Relaxed structures: Ba2YNbO6

Films of Ba2YNbO6 with (110) faces were cut to different thicknesses. Each has the bulk's composition, and bare surfaces. The in-plane lattice was held at the bulk's, and all atoms relaxed.

Ba2YNbO6 (Fm-3m), relaxed in r2SCAN+rVV10:
{"group": "Fm-3m", "cell": {"a": 8.434}, "sites": [["Ba", "8c", 0.25, 0.25, 0.25], ["Nb", "4b", 0, 0, 0.5], ["O", "24e", 0, 0, 0.2639], ["Y", "4a", 0, 0, 0]]}

The (110) surface of Ba2YNbO6 (Fm-3m), 6.0 Å film, relaxed in r2SCAN+rVV10:
20
Lattice="8.4345 0 0 0 5.9641 0 0 0 18.8448" pbc="T T F"
O 0 1.461 6.859
O 0 4.503 6.859
Nb 0 2.982 7.869
Y 4.217 2.982 7.904
O 2.033 2.982 8.045
O 6.402 2.982 8.045
Ba 1.876 0 8.073
Ba 6.558 0 8.073
O 4.217 1.378 9.201
O 4.217 4.586 9.201
O 0 1.604 9.644
O 0 4.36 9.644
O 2.184 0 10.8
O 6.25 0 10.8
Ba 2.341 2.982 10.771
Ba 6.093 2.982 10.771
Y 0 0 10.941
Nb 4.217 0 10.975
O 4.217 1.521 11.986
O 4.217 4.444 11.986

The (110) surface of Ba2YNbO6 (Fm-3m), 9.0 Å film, relaxed in r2SCAN+rVV10:
30
Lattice="8.4345 0 0 0 5.9641 0 0 0 21.8513" pbc="T T F"
O 0 1.46 6.679
O 0 4.504 6.679
Nb 0 2.982 7.704
Ba 1.784 0 7.944
Ba 6.65 0 7.944
O 2.064 2.982 7.918
O 6.37 2.982 7.918
Y 4.217 2.982 8.159
O 0 1.573 9.38
O 0 4.391 9.38
O 4.217 1.381 9.479
O 4.217 4.583 9.479
Y 0 0 10.926
O 2.25 0 10.926
Nb 4.217 0 10.926
O 6.184 0 10.926
Ba 1.884 2.982 10.926
Ba 6.55 2.982 10.926
O 4.217 1.381 12.372
O 4.217 4.583 12.372
O 0 1.573 12.472
O 0 4.391 12.472
Y 4.217 2.982 13.693
Ba 1.784 0 13.908
Ba 6.65 0 13.908
O 2.064 2.982 13.933
O 6.37 2.982 13.933
Nb 0 2.982 14.148
O 0 1.46 15.173
O 0 4.504 15.173

The (110) surface of Ba2YNbO6 (Fm-3m), 12.0 Å film, relaxed in r2SCAN+rVV10:
40
Lattice="8.4345 0 0 0 5.9641 0 0 0 24.8579" pbc="T T F"
O 0 1.463 6.77
O 0 4.501 6.77
Nb 0 2.982 7.793
Ba 1.8 0 8.04
Ba 6.635 0 8.04
O 2.047 2.982 8.011
O 6.388 2.982 8.011
Y 4.217 2.982 8.064
O 4.217 1.359 9.352
O 4.217 4.605 9.352
O 0 1.581 9.507
O 0 4.383 9.507
O 2.235 0 10.895
Nb 4.217 0 10.897
O 6.199 0 10.895
Ba 2.009 2.982 10.861
Ba 6.426 2.982 10.861
Y 0 0 11.026
O 4.217 1.435 12.201
O 4.217 4.529 12.201
O 0 1.547 12.657
O 0 4.418 12.657
Y 4.217 2.982 13.832
Ba 2.209 0 13.997
Ba 6.226 0 13.997
Nb 0 2.982 13.961
O 1.982 2.982 13.963
O 6.452 2.982 13.963
O 4.217 1.401 15.351
O 4.217 4.563 15.351
O 0 1.623 15.506
O 0 4.341 15.506
Y 0 0 16.794
O 2.171 0 16.847
O 6.264 0 16.847
Ba 2.417 2.982 16.818
Ba 6.017 2.982 16.818
Nb 4.217 0 17.065
O 4.217 1.519 18.088
O 4.217 4.445 18.088
